AgZr2Au3 (P4/mmm)

This crystal was derived from MgZr2Au3 (P4/mmm) by replacing Mg by Ag.

Method
The geometry is from PBEsol (our DFT code, 420 eV cutoff) under symmetry constraints. Values from the hybrid HSE06 (our DFT code) follow a separate relaxation.

Computing times, on virtual CPUs of a shared AMD EPYC server
Method | k-points | One run
PBEsol (our DFT code) | 11×11×3 | 18 s on 1 CPU
r2SCAN (our DFT code) | 11×11×3 | 33 s on 1 CPU
r2SCAN-L (VASP) | 11×11×3 | not given
HSE06 (our DFT code) | 9×9×3 | 42 s on 4 CPUs
One run is the wall time to compute the 6-atom cell from scratch, at fixed geometry with those k-points, plus any analysis of its bands, orbitals and charges, which differs between methods.

A machine-learned potential finds that this structure, once disturbed, distorts and gains at least 5 meV per atom. The plasma energy is the unscreened one, from the bands' slopes on the Fermi surface, which was sampled on a fine grid of its own, and not on the k-mesh. It is not the plasmon's energy, which is shifted by transitions between bands. Among metals that have been measured, Drude fits to optical data mostly come within 10% of such values for simple and noble metals. They are up to about 40% lower for transition metals and their compounds, and lower still for strongly correlated ones. The mean over directions is a root mean square. Spin-orbit coupling can matter with Au: in tests on metals with 5d elements, it lowered the plasma energy by 5% typically and 17% at most. The product ρλ of resistivity and mean free path follows from the Fermi surface alone, which was sampled on a fine grid of its own, and not on the k-mesh. It assumes one mean free path λ for all electrons, and gives neither ρ nor λ by itself. The smaller it is, the less resistivity a thin film's or wire's surfaces add. As a guide to real films it is rough: among metals that have been measured, fits to resistivity against thickness match it for some, and are larger for most, at times tenfold. The mean over directions is a harmonic one, and can be far from the value in any one direction: here the values in the basal plane and along c differ by a factor of up to 1.6. Spin-orbit coupling can matter with Au: in tests on W and Pt, it raised ρλ by 10 to 25%. HSE06 tends to make a metal's bands too wide and its moments too large, so a GGA is often nearer to measurement.

Properties
Formation energy (eV/atom): PBEsol gives −0.412, HSE06 gives −0.362
Volume per atom (Å³): PBEsol gives 18.44, HSE06 gives 19.12
Drude plasma energy (mean over directions), in eV: PBEsol gives 5.14
Resistivity times mean free path, ρλ (mean over directions), in 10⁻¹⁶ Ω m²: PBEsol gives 9.42

It has no band gap in PBEsol, and the states at the Fermi level are mainly Zr d. It has none in HSE06 either.

Stability
At 0 K, PBEsol finds it unstable against strain.

Structure
The crystal is tetragonal (P4/mmm). Its primitive cell in extended XYZ format, in Å:
6
Lattice="3.2385 0 0 0 3.2385 0 0 0 10.5487" pbc="T T T"
Ag 0 0 0
Zr 0 0 3.414
Zr 0 0 7.135
Au 1.619 1.619 5.274
Au 1.619 1.619 1.657
Au 1.619 1.619 8.892